Relaxed structures: Ti3MoC3

In Ti3MoC3, one C atom in 12 (site 2 of 2) was replaced by Si or S. All runs used one cell of 28 atoms, in which the atoms and the lattice relaxed.

Ti3MoC3 (Cmcm), relaxed in BEEF-vdW (VASP):
{"group": "Cmcm", "cell": {"a": 8.648, "b": 8.467, "c": 4.334}, "sites": [["C", "4c", 0, 0.1316, 0.75], ["C", "8g", 0.2493, 0.3754, 0.75], ["Mo", "4c", 0, 0.3892, 0.75], ["Ti", "4c", 0, 0.1197, 0.25], ["Ti", "8g", 0.24, 0.1275, 0.75]]}

Ti3MoC3 (Cmcm), relaxed in HSE06 (our DFT code):
{"group": "Cmcm", "cell": {"a": 8.611, "b": 8.378, "c": 4.294}, "sites": [["C", "4c", 0, 0.1324, 0.75], ["C", "8g", 0.2492, 0.1251, 0.25], ["Mo", "4c", 0, 0.3985, 0.75], ["Ti", "4c", 0, 0.1204, 0.25], ["Ti", "8g", 0.2374, 0.128, 0.75]]}

Si substituting for C (site 2 of 2) in Ti3MoC3 (Cmcm), 1 in 12, relaxed in r2SCAN (our DFT code):
28
Lattice="4.4063 -4.2923 4.3751 4.3717 4.2569 4.3751 -4.3717 -4.2569 4.3751" pbc="T T T"
Ti -2.298 -3.167 3.288
C 2.209 -1.065 3.274
Ti 0.012 -1.023 3.291
Ti 2.074 1.09 3.274
Mo -0.198 -3.344 5.469
Si 2.119 -3.273 5.469
Ti 4.495 -3.286 5.469
C -2.237 -3.185 5.469
C -0.013 -1.107 5.469
Ti 2.092 -0.976 5.469
Mo 4.408 0.863 5.469
C 2.204 1.035 5.469
C 4.393 3.091 5.469
Ti 6.724 1.081 7.513
C 0.04 -7.409 7.641
Mo 0.029 -5.149 7.646
C 6.59 -1.1 7.65
Ti 0.012 -1.023 7.646
C 2.218 -5.357 7.663
C 4.412 -3.152 7.672
C 2.209 -1.065 7.664
Mo 4.401 -0.892 7.667
Ti 2.352 -3.176 7.799
Ti 2.32 -5.365 9.844
Ti 4.427 -3.29 9.844
C 2.233 -3.207 9.844
Ti 6.757 -1.296 9.844
Ti 2.077 -1.089 9.844

Si substituting for C (site 2 of 2) in Ti3MoC3 (Cmcm), 1 in 12, relaxed in PBEsol (our DFT code):
28
Lattice="4.3652 -4.2686 4.3459 4.3257 4.2282 4.3459 -4.3257 -4.2282 4.3459" pbc="T T T"
Ti -2.253 -3.152 3.265
C 2.197 -1.058 3.253
Ti 0.01 -1.011 3.268
Ti 2.073 1.076 3.254
Mo -0.196 -3.258 5.432
Si 2.103 -3.256 5.432
Ti 4.459 -3.272 5.432
C -2.206 -3.169 5.432
C -0.013 -1.099 5.432
Ti 2.089 -0.969 5.432
Mo 4.363 0.908 5.432
C 2.191 1.024 5.432
C 4.346 3.076 5.432
Ti 6.636 1.067 7.46
C 0.043 -7.365 7.593
C 2.191 -5.319 7.609
Mo 0.037 -5.18 7.596
C 4.369 -3.137 7.617
C 2.197 -1.058 7.612
C 6.516 -1.091 7.602
Ti 0.01 -1.011 7.597
Mo 4.363 -0.952 7.614
Ti 2.311 -3.161 7.751
Ti 2.277 -5.326 9.778
Ti 4.383 -3.274 9.778
C 2.202 -3.191 9.778
Ti 6.665 -1.292 9.778
Ti 2.075 -1.081 9.778

Si substituting for C (site 2 of 2) in Ti3MoC3 (Cmcm), 1 in 12, relaxed in BEEF-vdW (VASP):
28
Lattice="4.4108 -4.3113 4.3888 4.3719 4.2715 4.3888 -4.3719 -4.2715 4.3888" pbc="T T T"
Ti -2.282 -3.184 3.297
C 2.216 -1.069 3.284
Ti 0.01 -1.024 3.301
Ti 2.089 1.088 3.286
Mo -0.198 -3.301 5.486
Si 2.125 -3.288 5.486
Ti 4.503 -3.302 5.486
C -2.23 -3.2 5.486
C -0.013 -1.107 5.486
Ti 2.106 -0.979 5.486
Mo 4.41 0.904 5.486
C 2.21 1.036 5.486
C 4.393 3.109 5.486
Ti 6.712 1.079 7.535
C 0.043 -7.443 7.668
C 2.216 -5.376 7.685
Mo 0.037 -5.219 7.674
C 4.415 -3.172 7.693
C 2.216 -1.069 7.688
C 6.588 -1.104 7.676
Ti 0.01 -1.024 7.671
Mo 4.409 -0.947 7.687
Ti 2.34 -3.192 7.826
Ti 2.305 -5.381 9.875
Ti 4.429 -3.306 9.875
C 2.23 -3.221 9.875
Ti 6.743 -1.304 9.875
Ti 2.092 -1.092 9.875

Si substituting for C (site 2 of 2) in Ti3MoC3 (Cmcm), 1 in 12, relaxed in HSE06 (our DFT code):
28
Lattice="4.3842 -4.2633 4.3462 4.3548 4.2334 4.3462 -4.3548 -4.2334 4.3462" pbc="T T T"
Ti -2.297 -3.147 3.267
C 2.192 -1.058 3.254
Ti 0.013 -1.023 3.27
Ti 2.058 1.087 3.252
Mo -0.196 -3.367 5.433
Si 2.114 -3.251 5.433
Ti 4.474 -3.258 5.433
C -2.235 -3.166 5.433
C -0.01 -1.1 5.433
Ti 2.076 -0.968 5.433
Mo 4.387 0.834 5.433
C 2.189 1.032 5.433
C 4.375 3.076 5.433
Ti 6.7 1.078 7.464
C 0.034 -7.365 7.59
C 2.212 -5.324 7.613
Mo 0.021 -5.081 7.593
C 4.389 -3.131 7.622
C 2.192 -1.058 7.612
C 6.567 -1.091 7.599
Ti 0.013 -1.023 7.596
Mo 4.375 -0.847 7.619
Ti 2.345 -3.155 7.748
Ti 2.319 -5.336 9.779
Ti 4.406 -3.261 9.779
C 2.226 -3.186 9.779
Ti 6.733 -1.284 9.779
Ti 2.061 -1.081 9.779

S substituting for C (site 2 of 2) in Ti3MoC3 (Cmcm), 1 in 12, relaxed in r2SCAN (our DFT code):
28
Lattice="4.3732 -4.2772 4.3714 4.3631 4.2668 4.3714 -4.3631 -4.2668 4.3714" pbc="T T T"
Ti -2.287 -3.172 3.282
C 2.191 -1.059 3.297
Ti 0.01 -1.015 3.298
Ti 2.076 1.095 3.275
Mo -0.166 -3.456 5.464
Ti 4.477 -3.308 5.464
C -2.206 -3.209 5.464
S 2.15 -3.221 5.464
C -0.006 -1.124 5.464
Ti 2.087 -0.939 5.464
Mo 4.373 0.985 5.464
C 2.192 1.06 5.464
C 4.376 3.135 5.464
Ti 6.679 1.09 7.524
C 0.015 -7.416 7.636
Mo -0.005 -5.206 7.59
C 2.191 -1.059 7.632
C 6.543 -1.067 7.627
Ti 0.01 -1.015 7.631
C 2.18 -5.334 7.672
C 4.378 -3.149 7.664
Mo 4.358 -0.939 7.71
Ti 2.316 -3.177 7.776
Ti 2.303 -5.357 9.836
C 2.192 -3.22 9.836
Ti 4.384 -3.219 9.836
Ti 6.697 -1.219 9.836
Ti 2.076 -1.097 9.836

S substituting for C (site 2 of 2) in Ti3MoC3 (Cmcm), 1 in 12, relaxed in PBEsol (our DFT code):
28
Lattice="4.3365 -4.2536 4.3369 4.3206 4.2373 4.3369 -4.3206 -4.2373 4.3369" pbc="T T T"
Ti 2.075 1.079 3.249
Ti -2.245 -3.158 3.256
C 2.184 -1.052 3.262
Ti 0.007 -1.008 3.266
Mo -0.153 -3.327 5.421
Ti 4.435 -3.281 5.421
C -2.179 -3.185 5.421
S 2.143 -3.203 5.421
C -0.01 -1.116 5.421
Ti 2.079 -0.95 5.421
C 2.184 1.045 5.421
Mo 4.335 1.005 5.421
C 4.334 3.114 5.421
Mo 0.005 -5.222 7.541
Ti 6.597 1.074 7.47
C 0.019 -7.375 7.576
C 2.155 -5.3 7.604
C 4.34 -3.137 7.603
C 2.184 -1.052 7.58
C 6.476 -1.063 7.575
Ti 0.007 -1.008 7.576
Mo 4.326 -0.985 7.638
Ti 2.277 -3.163 7.709
Ti 2.259 -5.325 9.758
C 2.165 -3.203 9.758
Ti 4.345 -3.228 9.758
Ti 6.612 -1.208 9.758
Ti 2.077 -1.084 9.758

S substituting for C (site 2 of 2) in Ti3MoC3 (Cmcm), 1 in 12, relaxed in BEEF-vdW (VASP):
28
Lattice="4.3815 -4.2947 4.3813 4.3683 4.2811 4.3813 -4.3683 -4.2811 4.3813" pbc="T T T"
Ti -2.278 -3.187 3.289
C 2.201 -1.063 3.3
Ti 0.008 -1.02 3.303
Ti 2.09 1.094 3.283
Mo -0.165 -3.412 5.477
Ti 4.487 -3.317 5.477
C -2.205 -3.218 5.477
S 2.162 -3.232 5.477
C -0.008 -1.128 5.477
Ti 2.096 -0.947 5.477
Mo 4.381 1.011 5.477
C 2.2 1.06 5.477
C 4.381 3.148 5.477
Ti 6.678 1.089 7.541
Mo 0.001 -5.256 7.608
C 6.549 -1.072 7.649
C 0.018 -7.449 7.654
C 2.181 -5.353 7.686
C 4.386 -3.168 7.681
C 2.201 -1.063 7.653
Ti 0.008 -1.02 7.651
Mo 4.369 -0.975 7.726
Ti 2.309 -3.192 7.793
Ti 2.294 -5.377 9.858
C 2.192 -3.234 9.858
Ti 4.391 -3.244 9.858
Ti 6.692 -1.222 9.858
Ti 2.091 -1.098 9.858

S substituting for C (site 2 of 2) in Ti3MoC3 (Cmcm), 1 in 12, relaxed in HSE06 (our DFT code):
28
Lattice="4.3468 -4.2473 4.3499 4.3398 4.2401 4.3499 -4.3398 -4.2401 4.3499" pbc="T T T"
Ti -2.281 -3.149 3.266
C 2.175 -1.05 3.287
Ti 0.011 -1.009 3.282
Ti 2.059 1.091 3.258
Mo -0.162 -3.478 5.437
Ti 4.451 -3.29 5.437
C -2.195 -3.193 5.437
S 2.135 -3.2 5.437
C -0.003 -1.115 5.437
Ti 2.073 -0.927 5.437
Mo 4.344 0.98 5.437
C 2.172 1.054 5.437
C 4.352 3.125 5.437
Mo -0.009 -5.158 7.545
Ti 6.647 1.087 7.487
C 0.011 -7.369 7.599
C 2.17 -5.296 7.639
C 4.351 -3.129 7.625
C 2.175 -1.05 7.588
C 6.509 -1.056 7.585
Ti 0.011 -1.009 7.592
Ti 2.307 -3.153 7.737
Mo 4.331 -0.918 7.679
Ti 2.296 -5.321 9.787
C 2.183 -3.202 9.787
Ti 4.359 -3.183 9.787
Ti 6.667 -1.21 9.787
Ti 2.056 -1.094 9.787
